Hexagonal Mo2Si2C from first principles

Mo2Si2C was modelled from Mo2Ga2C (P63/mmc) by replacing Ga by Si.

How was it computed?
r2SCAN: meta-GGA DFT (our DFT code), gave the structure
PBEsol: plane-wave DFT (our DFT code), relaxed for itself

Computing times, on virtual CPUs of a shared AMD EPYC server
Method | k-points | One run
r2SCAN (our DFT code) | 12×12×2 | 36 s on 1 CPU
PBEsol (our DFT code) | 12×12×2 | 21 s on 1 CPU
r2SCAN+rVV10+SOC (our DFT code) | 12×12×2 | 49 s on 2 CPUs
HSE06 (our DFT code) | 11×11×2 | 40 s on 4 CPUs
MN12-SX (VASP) | 12×12×2 | not given
PBEsol+DMFT (w2dynamics) | 14×14×2 | not given
One run is the wall time to compute the 10-atom cell from scratch, at fixed geometry with those k-points, plus any analysis of its bands, orbitals and charges, which differs between methods. MN12-SX (VASP) takes its exact exchange from every second k-point along each axis. DMFT's k-points and times are for primitive cells, which can have fewer atoms, and one run covers its bands and all the iterations of its loop.

The formation energy's elemental references include diamond-cubic C. The resistivity is only the part that phonons cause in a perfect, ordered crystal, by the Boltzmann equation with harmonic phonons and no thermal expansion. In tests, half of 74 compounds measured 1.1 to 2 times r2SCAN's value, or 1.2 to 2.1 times PBEsol's, in part from their defects. A quarter measured more, carbides often several times as much, and a few about a third less than was computed. With a mean free path under about 3 nm a real metal's resistivity begins to saturate. That is left out, and may be why PBEsol puts titanium's and vanadium's about 25% high. Vanadium's is 60% high in r2SCAN, which makes its coupling too strong. The mean over directions is the inverse of the mean conductivity, and is near a polycrystal's value.

Where are the atoms?
The crystal is hexagonal (P63/mmc). Its primitive cell in fractional coordinates:
a, b, c = 3.122, 3.122, 16.502 Å; α, β, γ = 90°, 90°, 120°
C 0 0 0
C 0 0 0.5
Si 0.3333 0.6667 0.68
Si 0.6667 0.3333 0.32
Si 0.6667 0.3333 0.18
Si 0.3333 0.6667 0.82
Mo 0.3333 0.6667 0.0691
Mo 0.6667 0.3333 0.9309
Mo 0.6667 0.3333 0.5691
Mo 0.3333 0.6667 0.4309

What does the calculation predict?
Method | Formation energy (eV/atom) | Volume per atom (Å³) | Resistivity from phonons at 300 K (mean over directions), in μΩ cm | Bulk modulus (GPa)
r2SCAN | −0.051 | 13.93 | 43.4 | n/a
PBEsol | −0.142 | 13.65 | 32.3 | 197

It has no band gap in r2SCAN, and the states at the Fermi level are mainly Mo d and Si p. It has none in HSE06 or MN12-SX either. Dynamical mean-field theory (PBEsol+DMFT in w2dynamics; U = 3.2 eV and J = 0.53 eV on Mo d) describes the paramagnet at 600 K. Such results depend on U and J. The paramagnet is a Fermi liquid. It has a mass enhancement of 1.1 and no large unscreened d moment.

What is known of its stability?
At 0 K, r2SCAN finds no imaginary vibration in a supercell of 500 atoms.